Li4Ge4TaNb3O20 (Pm)

This crystal was modelled from LiGeNbO5 (Pnma) by replacing 25% of the Nb by Ta in an ordered pattern.

PBE: plane-wave DFT (VASP), gave the structure
SevenNet-l3i5: machine-learned potential, relaxed for itself

Computing times, on virtual CPUs of a shared server
Method | k-points | One run
PBE (VASP) | 3×3×3 | 5 min on 6 CPUs
SevenNet-l3i5 | n/a | 1.7 s on 1 CPU
One run is the wall time to compute the 32-atom cell from scratch, at fixed geometry with those k-points, plus any analysis of its bands, orbitals and charges, which differs between methods.

The crystal is monoclinic (Pm). Its primitive cell in POSCAR format:
Li4Ge4TaNb3O20
1.0
0 0 -6.776
0.0005 7.621 0
7.8267 0.0005 0
Li O Ge Ta Nb
4 20 4 1 3
Direct
0.9953 0.0015 0.0007
0.5047 0.0015 0.0007
0.0047 0.5026 0.4947
0.4953 0.5026 0.4947
0.9599 0.7667 0.1244
0.25 0.832 0.8853
0.75 0.1635 0.1169
0.75 0.3352 0.6158
0.25 0.6637 0.3851
0.0396 0.2661 0.3759
0.5395 0.7336 0.6247
0.25 0.9985 0.5571
0.25 0.5012 0.6841
0.75 0.4984 0.3163
0.75 0.0016 0.8172
0.25 0.9982 0.1842
0.75 0.4992 0.9434
0.75 0.0014 0.4446
0.9605 0.7336 0.6247
0.25 0.4997 0.0571
0.5401 0.7667 0.1244
0.0392 0.2333 0.8762
0.4604 0.2661 0.3759
0.4608 0.2333 0.8762
0.75 0.6309 0.1306
0.75 0.8685 0.6315
0.25 0.1311 0.3703
0.25 0.3683 0.87
0.25 0.7288 0.1586
0.25 0.7715 0.6603
0.75 0.2271 0.3398
0.75 0.2734 0.8384

At 0 K, SevenNet-l3i5 finds no imaginary vibration in a supercell of 64 atoms.

Property | Method and value
Band gap (eV) | PBE gives 3.50
Formation energy (eV/atom) | PBE gives −2.281, SevenNet-l3i5 gives −2.216
Volume per atom (Å³) | PBE gives 12.63, SevenNet-l3i5 gives 12.78
Bulk modulus (GPa) | SevenNet-l3i5 gives 93

In PBE the gap is indirect; the valence edge is mainly O p; the conduction edge is mainly Nb d.